Relaxed structures: MnCo2PdNi4

In MnCo2PdNi4, a fraction x of the Pd atoms was replaced by Pt. Every composition used one cell of 16 atoms with 2 of these sites, and the atoms and the lattice relaxed.

MnCo2PtNi4 (P-4m2), spin-polarized, relaxed in PBEsol (VASP):
{"group": "P-4m2", "cell": {"a": 3.554, "c": 7.101}, "sites": [["Co", "2g", 0, 0.5, 0.7549], ["Mn", "1a", 0, 0, 0], ["Ni", "1b", 0.5, 0.5, 0], ["Ni", "1d", 0, 0, 0.5], ["Ni", "2g", 0, 0.5, 0.2412], ["Pt", "1c", 0.5, 0.5, 0.5]]}
